Computed properties of HfTa3W4 (P4/mmm)

HfTa3W4 was built from HfTa3Mo4 (P4/mmm) by replacing Mo by W.

Method
VASP relaxed the cell in r2SCAN, with PBE PAW potentials (Hf_pv, Ta_pv, W_sv), a 500 eV cutoff, Gaussian smearing of 0.1 eV. A copy was also relaxed with PBEsol (VASP) and the machine-learned potential PET-OMat-S.

Computing times, on virtual CPUs of a shared AMD EPYC server
Method | k-points | One run
r2SCAN (VASP) | 8×8×6 | not given
r2SCAN (GPAW) | 8×8×6 | 2.5 min on 8 CPUs
PBEsol (VASP) | 8×8×6 | not given
TPSS (VASP) | 8×8×6 | not given
PET-OMat-S | n/a | under 1 s on 1 CPU
One run is the wall time to compute the 8-atom cell from scratch, at fixed geometry with those k-points, plus any analysis of its bands, orbitals and charges, which differs between methods.

The density of states is a broadened average over interpolated bands, and can be 20% or more from the value at the Fermi level itself.

Structure
data_HfTa3W4
_symmetry_space_group_name_H-M 'P4/mmm'
_symmetry_Int_Tables_number 123
_cell_length_a 4.596
_cell_length_b 4.596
_cell_length_c 6.507
_cell_angle_alpha 90
_cell_angle_beta 90
_cell_angle_gamma 90
loop_
_atom_site_label
_atom_site_fract_x
_atom_site_fract_y
_atom_site_fract_z
W1 0 0.5 0.255
Hf1 0 0 0
Ta1 0 0 0.5
Ta2 0.5 0.5 0
Ta3 0.5 0.5 0.5

Properties
Formation energy (eV/atom): r2SCAN gives −0.008, PBEsol gives −0.022, PET-OMat-S gives −0.019
Volume per atom (Å³): r2SCAN gives 17.18, PBEsol gives 16.83, PET-OMat-S gives 17.40
Bulk modulus (GPa): PET-OMat-S gives 214
Density of states at E_F (states/eV per atom): r2SCAN gives 0.92, PBEsol gives 0.91

It has no band gap in r2SCAN, and the states at the Fermi level are mainly W d and Ta d.

Stability
At 0 K, PET-OMat-S finds no imaginary vibration in a supercell of 64 atoms.